Trigonal GeSb2S4 from first principles

This crystal was derived from GeSb2Te4 (I-4m2) by replacing Te by S, then relaxing it anew from a structure of space group R3m.

Method
rev-vdW-DF2: plane-wave DFT (VASP), gave the structure

Computing times, on virtual CPUs of a shared server
Method | k-points | One run
rev-vdW-DF2 (VASP) | 11×11×11 | 2.1 min on 6 CPUs
One run is the wall time to compute the 7-atom cell from scratch, at fixed geometry with those k-points, plus any analysis of its bands, orbitals and charges, which differs between methods.

The formation energy's elemental references include the S8 molecule.

Properties
Property | rev-vdW-DF2
Band gap (eV) | 0.18
Formation energy (eV/atom) | −0.330
Volume per atom (Å³) | 23.26

The rev-vdW-DF2 gap is so narrow that the bands may be crossed or inverted.

Structure
{"space_group": "R3m (No. 160, hexagonal axes)", "abc_angstrom": [3.863, 3.863, 37.788], "angles": [90, 90, 120], "sites": [["Ge", "3a", 0, 0, 0.4327], ["Sb", "3a", 0, 0, 0.5716], ["Sb", "3a", 0, 0, 0.0019], ["S", "3a", 0, 0, 0.1308], ["S", "3a", 0, 0, 0.8664], ["S", "3a", 0, 0, 0.288], ["S", "3a", 0, 0, 0.7086]]}

Ge has 6 S at 2.53 to 3.11 Å; Sb has 6 S at 2.66 to 2.92 Å.